Relaxed structures: BeSe

Biaxial strain was applied to BeSe in the (111) plane. Positive strain is tensile. The atoms and the rest of the lattice relaxed, so that the only stress is the imposed one.

BeSe (F-43m), relaxed in AM05 (ABINIT):
{"group": "F-43m", "cell": {"a": 5.138}, "sites": [["Be", "4a", 0, 0, 0], ["Se", "4c", 0.25, 0.25, 0.25]]}

BeSe (F-43m), relaxed in CAM-B3LYP (VASP):
{"group": "F-43m", "cell": {"a": 5.144}, "sites": [["Be", "4a", 0, 0, 0], ["Se", "4d", 0.25, 0.25, 0.75]]}

BeSe (F-43m), -2.4% biaxial strain in the (111) plane, relaxed in r2SCAN (VASP):
{"group": "R3m", "cell": {"a": 3.566, "c": 9.034}, "sites": [["Be", "3a", 0, 0, 0.9988], ["Se", "3a", 0, 0, 0.7512]]}

BeSe (F-43m), -2.4% biaxial strain in the (111) plane, relaxed in PBEsol (Quantum ESPRESSO):
{"group": "R3m", "cell": {"a": 3.536, "c": 8.965}, "sites": [["Be", "3a", 0, 0, 0.0015], ["Se", "3a", 0, 0, 0.2485]]}

BeSe (F-43m), -2.4% biaxial strain in the (111) plane, relaxed in AM05 (ABINIT):
{"group": "R3m", "cell": {"a": 3.546, "c": 8.985}, "sites": [["Be", "3a", 0, 0, 0.0014], ["Se", "3a", 0, 0, 0.2486]]}

BeSe (F-43m), -2.4% biaxial strain in the (111) plane, relaxed in LAK (VASP):
{"group": "R3m", "cell": {"a": 3.59, "c": 9.086}, "sites": [["Be", "3a", 0, 0, 0.001], ["Se", "3a", 0, 0, 0.249]]}

BeSe (F-43m), -2.4% biaxial strain in the (111) plane, relaxed in HSE06 (VASP):
{"group": "R3m", "cell": {"a": 3.549, "c": 8.992}, "sites": [["Be", "3a", 0, 0, 0.9987], ["Se", "3a", 0, 0, 0.7513]]}

BeSe (F-43m), -2.4% biaxial strain in the (111) plane, relaxed in CAM-B3LYP (VASP):
{"group": "R3m", "cell": {"a": 3.55, "c": 8.989}, "sites": [["Be", "3a", 0, 0, 0.0011], ["Se", "3a", 0, 0, 0.2489]]}

BeSe (F-43m), -1.2% biaxial strain in the (111) plane, relaxed in r2SCAN (VASP):
{"group": "R3m", "cell": {"a": 3.61, "c": 8.991}, "sites": [["Be", "3a", 0, 0, 0.9994], ["Se", "3a", 0, 0, 0.7506]]}

BeSe (F-43m), -1.2% biaxial strain in the (111) plane, relaxed in PBEsol (Quantum ESPRESSO):
{"group": "R3m", "cell": {"a": 3.579, "c": 8.919}, "sites": [["Be", "3a", 0, 0, 0.9993], ["Se", "3a", 0, 0, 0.7507]]}

BeSe (F-43m), -1.2% biaxial strain in the (111) plane, relaxed in AM05 (ABINIT):
{"group": "R3m", "cell": {"a": 3.589, "c": 8.941}, "sites": [["Be", "3a", 0, 0, 0.9993], ["Se", "3a", 0, 0, 0.7507]]}

BeSe (F-43m), -1.2% biaxial strain in the (111) plane, relaxed in LAK (VASP):
{"group": "R3m", "cell": {"a": 3.634, "c": 9.047}, "sites": [["Be", "3a", 0, 0, 0.0005], ["Se", "3a", 0, 0, 0.2495]]}

BeSe (F-43m), -1.2% biaxial strain in the (111) plane, relaxed in HSE06 (VASP):
{"group": "R3m", "cell": {"a": 3.593, "c": 8.949}, "sites": [["Be", "3a", 0, 0, 0.9994], ["Se", "3a", 0, 0, 0.7506]]}

BeSe (F-43m), -1.2% biaxial strain in the (111) plane, relaxed in CAM-B3LYP (VASP):
{"group": "R3m", "cell": {"a": 3.594, "c": 8.949}, "sites": [["Be", "3a", 0, 0, 0.0005], ["Se", "3a", 0, 0, 0.2495]]}

BeSe (F-43m), +1.2% biaxial strain in the (111) plane, relaxed in r2SCAN (VASP):
{"group": "R3m", "cell": {"a": 3.698, "c": 8.909}, "sites": [["Be", "3a", 0, 0, 0.0005], ["Se", "3a", 0, 0, 0.7495]]}

BeSe (F-43m), +1.2% biaxial strain in the (111) plane, relaxed in PBEsol (Quantum ESPRESSO):
{"group": "R3m", "cell": {"a": 3.666, "c": 8.83}, "sites": [["Be", "3a", 0, 0, 0.0007], ["Se", "3a", 0, 0, 0.7493]]}

BeSe (F-43m), +1.2% biaxial strain in the (111) plane, relaxed in AM05 (ABINIT):
{"group": "R3m", "cell": {"a": 3.676, "c": 8.857}, "sites": [["Be", "3a", 0, 0, 0.9994], ["Se", "3a", 0, 0, 0.2506]]}

BeSe (F-43m), +1.2% biaxial strain in the (111) plane, relaxed in LAK (VASP):
{"group": "R3m", "cell": {"a": 3.722, "c": 8.972}, "sites": [["Be", "3a", 0, 0, 0.9996], ["Se", "3a", 0, 0, 0.2504]]}

BeSe (F-43m), +1.2% biaxial strain in the (111) plane, relaxed in HSE06 (VASP):
{"group": "R3m", "cell": {"a": 3.68, "c": 8.869}, "sites": [["Be", "3a", 0, 0, 0.9994], ["Se", "3a", 0, 0, 0.2506]]}

BeSe (F-43m), +1.2% biaxial strain in the (111) plane, relaxed in CAM-B3LYP (VASP):
{"group": "R3m", "cell": {"a": 3.681, "c": 8.874}, "sites": [["Be", "3a", 0, 0, 0.9996], ["Se", "3a", 0, 0, 0.2504]]}

BeSe (F-43m), +2.4% biaxial strain in the (111) plane, relaxed in r2SCAN (VASP):
{"group": "R3m", "cell": {"a": 3.741, "c": 8.869}, "sites": [["Be", "3a", 0, 0, 0.999], ["Se", "3a", 0, 0, 0.251]]}

BeSe (F-43m), +2.4% biaxial strain in the (111) plane, relaxed in PBEsol (Quantum ESPRESSO):
{"group": "R3m", "cell": {"a": 3.71, "c": 8.788}, "sites": [["Be", "3a", 0, 0, 0.9987], ["Se", "3a", 0, 0, 0.2513]]}

BeSe (F-43m), +2.4% biaxial strain in the (111) plane, relaxed in AM05 (ABINIT):
{"group": "R3m", "cell": {"a": 3.72, "c": 8.816}, "sites": [["Be", "3a", 0, 0, 0.9988], ["Se", "3a", 0, 0, 0.2512]]}

BeSe (F-43m), +2.4% biaxial strain in the (111) plane, relaxed in LAK (VASP):
{"group": "R3m", "cell": {"a": 3.766, "c": 8.936}, "sites": [["Be", "3a", 0, 0, 0.9992], ["Se", "3a", 0, 0, 0.2508]]}

BeSe (F-43m), +2.4% biaxial strain in the (111) plane, relaxed in HSE06 (VASP):
{"group": "R3m", "cell": {"a": 3.724, "c": 8.83}, "sites": [["Be", "3a", 0, 0, 0.9989], ["Se", "3a", 0, 0, 0.2511]]}

BeSe (F-43m), +2.4% biaxial strain in the (111) plane, relaxed in CAM-B3LYP (VASP):
{"group": "R3m", "cell": {"a": 3.725, "c": 8.837}, "sites": [["Be", "3a", 0, 0, 0.9991], ["Se", "3a", 0, 0, 0.2509]]}

BeSe (F-43m), +2.4% biaxial strain in the (111) plane, other dimensions held, relaxed in r2SCAN (VASP):
{"group": "R3m", "cell": {"a": 3.741, "c": 8.95}, "sites": [["Be", "3a", 0, 0, 0.9993], ["Se", "3a", 0, 0, 0.2507]]}

BeSe (F-43m), +2.4% biaxial strain in the (111) plane, other dimensions held, relaxed in PBEsol (Quantum ESPRESSO):
{"group": "R3m", "cell": {"a": 3.71, "c": 8.874}, "sites": [["Be", "3a", 0, 0, 0.9992], ["Se", "3a", 0, 0, 0.2508]]}

BeSe (F-43m), +2.4% biaxial strain in the (111) plane, other dimensions held, relaxed in AM05 (ABINIT):
{"group": "R3m", "cell": {"a": 3.72, "c": 8.899}, "sites": [["Be", "3a", 0, 0, 0.9992], ["Se", "3a", 0, 0, 0.2508]]}

BeSe (F-43m), +2.4% biaxial strain in the (111) plane, other dimensions held, relaxed in LAK (VASP):
{"group": "R3m", "cell": {"a": 3.766, "c": 9.009}, "sites": [["Be", "3a", 0, 0, 0.9995], ["Se", "3a", 0, 0, 0.2505]]}

BeSe (F-43m), +2.4% biaxial strain in the (111) plane, other dimensions held, relaxed in HSE06 (VASP):
{"group": "R3m", "cell": {"a": 3.724, "c": 8.908}, "sites": [["Be", "3a", 0, 0, 0.9993], ["Se", "3a", 0, 0, 0.2507]]}

BeSe (F-43m), +2.4% biaxial strain in the (111) plane, other dimensions held, relaxed in CAM-B3LYP (VASP):
{"group": "R3m", "cell": {"a": 3.725, "c": 8.91}, "sites": [["Be", "3a", 0, 0, 0.9994], ["Se", "3a", 0, 0, 0.2506]]}
